Relaxed structures: CdZnO2

Films of CdZnO2 with (010) faces were cut to different thicknesses. Each has the bulk's composition, and bare surfaces. Indices refer to the conventional cell of the ordered crystal (Cmc21). The in-plane lattice was held at the bulk's, and all atoms relaxed.

CdZnO2 (Cmc21), relaxed in HSE06:
{"group": "Cmc2_1", "cell": {"a": 3.148, "b": 12.669, "c": 5.207}, "sites": [["Cd", "4a", 0, 0.057, 0.9988], ["O", "4a", 0, 0.1963, 0.2525], ["O", "4a", 0, 0.4432, 0.1854], ["Zn", "4a", 0, 0.3107, 0.9872]]}

CdZnO2 (Cmc21), relaxed in PBEsol:
{"group": "Cmc2_1", "cell": {"a": 3.134, "b": 12.639, "c": 5.179}, "sites": [["Cd", "4a", 0, 0.0571, 0.5001], ["O", "4a", 0, 0.197, 0.2469], ["O", "4a", 0, 0.4425, 0.3162], ["Zn", "4a", 0, 0.3101, 0.5129]]}

CdZnO2 (Cmc21), relaxed in r2SCAN:
{"group": "Cmc2_1", "cell": {"a": 3.141, "b": 12.609, "c": 5.211}, "sites": [["Cd", "4a", 0, 0.0574, 0.998], ["O", "4a", 0, 0.1972, 0.2547], ["O", "4a", 0, 0.4431, 0.1835], ["Zn", "4a", 0, 0.3102, 0.9877]]}

The (010) surface of CdZnO2 (Cmc21), 6.3 Å film, relaxed in HSE06:
8
Lattice="5.2068 0 0 0 3.1484 0 0 0 17.8752" pbc="T T F"
O 1.077 1.574 6.487
Cd 2.413 0 6.77
Zn 5.168 1.574 8.043
O 3.963 0 8.263
O 1.36 1.574 9.612
Zn 2.565 0 9.832
Cd 5.016 1.574 11.105
O 3.68 0 11.389

The (010) surface of CdZnO2 (Cmc21), 6.3 Å film, relaxed in PBEsol:
8
Lattice="5.1789 0 0 0 3.1337 0 0 0 17.8752" pbc="T T F"
O 1.051 1.567 6.459
Cd 2.389 0 6.837
Zn 5.149 1.567 8.027
O 3.963 0 8.297
O 1.374 1.567 9.578
Zn 2.56 0 9.848
Cd 4.979 1.567 11.038
O 3.641 0 11.417

The (010) surface of CdZnO2 (Cmc21), 6.3 Å film, relaxed in r2SCAN:
8
Lattice="5.2109 0 0 0 3.1406 0 0 0 17.8752" pbc="T T F"
O 1.061 1.57 6.478
Cd 2.412 0 6.813
Zn 5.174 1.57 8.035
O 3.983 0 8.294
O 1.378 1.57 9.582
Zn 2.569 0 9.84
Cd 5.018 1.57 11.062
O 3.667 0 11.398

The (010) surface of CdZnO2 (Cmc21), 12.6 Å film, relaxed in HSE06:
16
Lattice="5.2068 0 0 0 3.1484 0 0 0 24.1953" pbc="T T F"
O 1.042 1.574 6.488
Cd 2.384 0 6.729
Zn 5.155 1.574 8.078
O 3.934 0 8.24
O 1.339 1.574 9.596
Zn 2.558 0 9.735
O 3.6 0 11.39
Cd 0.022 1.574 11.353
O 0.997 0 12.805
Cd 2.626 1.574 12.842
Zn 5.161 0 14.461
O 3.943 1.574 14.599
O 1.331 0 15.955
Zn 2.552 1.574 16.117
Cd 4.987 0 17.466
O 3.645 1.574 17.707

The (010) surface of CdZnO2 (Cmc21), 12.6 Å film, relaxed in PBEsol:
16
Lattice="5.1789 0 0 0 3.1337 0 0 0 24.1953" pbc="T T F"
O 1.005 1.567 6.472
Cd 2.354 0 6.792
Zn 5.133 1.567 8.081
O 3.928 0 8.268
O 1.341 1.567 9.582
Zn 2.55 0 9.743
Cd 0.037 1.567 11.346
O 3.581 0 11.391
O 0.991 0 12.804
Cd 2.626 1.567 12.849
Zn 5.139 0 14.452
O 3.93 1.567 14.613
O 1.339 0 15.927
Zn 2.543 1.567 16.114
Cd 4.944 0 17.403
O 3.594 1.567 17.723

The (010) surface of CdZnO2 (Cmc21), 12.6 Å film, relaxed in r2SCAN:
16
Lattice="5.2109 0 0 0 3.1406 0 0 0 24.1953" pbc="T T F"
O 1.022 1.57 6.499
Cd 2.383 0 6.779
Zn 5.163 1.57 8.093
O 3.953 0 8.279
O 1.353 1.57 9.591
Zn 2.562 0 9.747
Cd 0.02 1.57 11.345
O 3.594 0 11.398
O 0.989 0 12.797
Cd 2.625 1.57 12.85
Zn 5.168 0 14.448
O 3.958 1.57 14.604
O 1.347 0 15.916
Zn 2.558 1.57 16.102
Cd 4.988 0 17.416
O 3.628 1.57 17.697

The (010) surface of CdZnO2 (Cmc21), 19.0 Å film, relaxed in HSE06:
24
Lattice="5.2068 0 0 0 3.1484 0 0 0 30.5153" pbc="T T F"
O 1.031 1.574 6.482
Cd 2.373 0 6.72
Zn 5.145 1.574 8.072
O 3.923 0 8.231
O 1.328 1.574 9.591
Zn 2.547 0 9.724
O 3.591 0 11.379
Cd 0.015 1.574 11.354
O 0.986 0 12.805
Cd 2.615 1.574 12.821
Zn 5.162 0 14.484
O 3.941 1.574 14.581
O 1.337 0 15.934
Zn 2.559 1.574 16.032
Cd 0.012 0 17.694
O 3.589 1.574 17.71
O 0.987 1.574 19.136
Cd 2.619 0 19.162
Zn 5.15 1.574 20.791
O 3.931 0 20.924
O 1.319 1.574 22.284
Zn 2.541 0 22.443
Cd 4.976 1.574 23.796
O 3.634 0 24.034

The (010) surface of CdZnO2 (Cmc21), 19.0 Å film, relaxed in PBEsol:
24
Lattice="5.1789 0 0 0 3.1337 0 0 0 30.5153" pbc="T T F"
O 0.988 1.567 6.472
Cd 2.339 0 6.79
Zn 5.118 1.567 8.084
O 3.913 0 8.263
O 1.325 1.567 9.584
Zn 2.535 0 9.74
O 3.57 0 11.384
Cd 0.028 1.567 11.358
O 0.978 0 12.816
Cd 2.613 1.567 12.834
Zn 5.142 0 14.491
O 3.931 1.567 14.593
O 1.342 0 15.922
Zn 2.552 1.567 16.024
Cd 0.024 0 17.682
O 3.568 1.567 17.699
O 0.981 1.567 19.132
Cd 2.618 0 19.158
Zn 5.124 1.567 20.776
O 3.915 0 20.932
O 1.323 1.567 22.252
Zn 2.528 0 22.431
Cd 4.928 1.567 23.725
O 3.578 0 24.043

The (010) surface of CdZnO2 (Cmc21), 19.0 Å film, relaxed in r2SCAN:
24
Lattice="5.2109 0 0 0 3.1406 0 0 0 30.5153" pbc="T T F"
O 1.01 1.57 6.508
Cd 2.371 0 6.784
Zn 5.152 1.57 8.104
O 3.941 0 8.284
O 1.34 1.57 9.602
Zn 2.551 0 9.751
O 3.585 0 11.401
Cd 0.013 1.57 11.364
O 0.977 0 12.816
Cd 2.614 1.57 12.842
Zn 5.17 0 14.492
O 3.958 1.57 14.598
O 1.352 0 15.918
Zn 2.565 1.57 16.024
Cd 0.009 0 17.673
O 3.583 1.57 17.699
O 0.98 1.57 19.114
Cd 2.618 0 19.151
Zn 5.156 1.57 20.764
O 3.945 0 20.914
O 1.335 1.57 22.231
Zn 2.546 0 22.412
Cd 4.976 1.57 23.731
O 3.615 0 24.008
